Tetragonal Pt4Co2AlGe5 from first principles

This crystal was built from Ir2CoAl3 (P4/mmm) by replacing Ir by Pt, then replacing 83.3% of the Al by Ge in an ordered pattern.

r2SCAN: meta-GGA DFT (our DFT code), gave the structure
PBEsol: plane-wave DFT (our DFT code), relaxed for itself
AM05: plane-wave DFT (VASP), at the r2SCAN geometry

Computing times, on virtual CPUs of a shared AMD EPYC server
Method | k-points | One run
r2SCAN (our DFT code) | 7×7×7 | 3.4 min on 1 CPU
PBEsol (our DFT code) | 7×7×7 | 2.2 min on 1 CPU
AM05 (VASP) | 7×7×7 | not given
PBEsol+DMFT (w2dynamics) | 8×8×8 | not given
One run is the wall time to compute the 12-atom cell from scratch, at fixed geometry with those k-points, plus any analysis of its bands, orbitals and charges, which differs between methods. DMFT's k-points and times are for primitive cells, which can have fewer atoms, and one run covers its bands and all the iterations of its loop.

A machine-learned potential finds that this structure, once disturbed, distorts and gains at least 115 meV per atom. r2SCAN tends to overstate a metal's moments. The density of states is a broadened average over interpolated bands, and can be 20% or more from the value at the Fermi level itself. The spins were started parallel, and another order may lie lower.

The crystal is tetragonal, I4mm (No. 107), with a = 4.290 Å, c = 18.947 Å. Its sites are Ge 2a (0, 0, 0.2501), 2a (0, 0, 0.7486), 2a (0, 0, 0.0696), 2a (0, 0, 0.5739), 2a (0, 0, 0.4277); Al 2a (0, 0, 0.9236); Co 4b (0, 1/2, 0.4996); Pt 4b (0, 1/2, 0.1546), 4b (0, 1/2, 0.3491).

Formation energy (eV/atom): r2SCAN gives −0.098, PBEsol gives −0.222
Spin moment per atom (μB): r2SCAN gives 0.19, PBEsol gives 0.08, AM05 gives 0.10
Volume per atom (Å³): r2SCAN gives 14.53, PBEsol gives 14.20
Density of states within 0.4 eV of E_F (states/eV per atom): r2SCAN gives 0.40, PBEsol gives 0.58, AM05 gives 0.58

It has no band gap in r2SCAN, and the states at the Fermi level are mainly Ge p, Pt d and Co d. The machine-learned potential MACE-MPA-0 has no result, as it relaxes the crystal to another structure. Dynamical mean-field theory (PBEsol+DMFT in w2dynamics; U = 7.3 eV and J = 0.88 eV on Co d) describes the paramagnet at 600 K. Such results depend on U and J. The paramagnet is a Fermi liquid. It has a mass enhancement of 1.4 and no large unscreened d moment.

At 0 K, r2SCAN finds it unstable, with imaginary vibration at the zone centre (down to 26i cm⁻¹).